Crystal record: Cs2FBr (Fm-3m)

This crystal was derived from Cs2ClBr (Fm-3m; itself made from CsCl by substitution) by replacing Cl by F.

Structure relaxed by PBEsol in the program VASP. Also run on that structure: all-electron RPBE (Elk). Relaxed separately: the machine-learned potential SevenNet-l3i5 and r2SCAN (GPAW).

Computing times, on virtual CPUs of a shared server
Method | k-points | One run
PBEsol (VASP) | 6×6×6 | not given
RPBE (Elk) | 6×6×6 | 5 min on 1 CPU
r2SCAN (GPAW) | 6×6×6 | not given
SevenNet-l3i5 | n/a | under 1 s on 1 CPU
One run is the wall time to compute the 4-atom cell from scratch, at fixed geometry with those k-points, plus any analysis of its bands, orbitals and charges, which differs between methods.

A machine-learned potential finds that this structure, once disturbed, distorts and gains at least 111 meV per atom. The formation energy's elemental references include the Br2 molecule.

The crystal is cubic (Fm-3m). Its primitive cell in POSCAR format:
Cs2FBr
1.0
0 4.0097 4.0097
4.0097 0 4.0097
4.0097 4.0097 0
F Br Cs
1 1 2
Direct
0.5 0.5 0.5
0 0 0
0.25 0.25 0.25
0.75 0.75 0.75

Property | Method and value
Band gap (eV) | PBEsol gives 4.76, r2SCAN gives 5.53, RPBE gives 5.22
Formation energy (eV/atom) | PBEsol gives −2.125, SevenNet-l3i5 gives −2.100, r2SCAN gives −2.327
Volume per atom (Å³) | PBEsol gives 32.23, SevenNet-l3i5 gives 35.28, r2SCAN gives 33.81
Harmonic-mean electron mass (m_e) | PBEsol gives 0.351, RPBE gives 0.516
Harmonic-mean hole mass (m_e) | PBEsol gives 2.07
Mean electronic permittivity | PBEsol gives 2.87
Highest TO phonon at Γ (cm⁻¹) | PBEsol gives 108, SevenNet-l3i5 gives 95

In PBEsol the gap is direct; the valence edge is mainly F p; the conduction edge is mainly Cs s.

At 0 K, PBEsol finds it unstable against strain.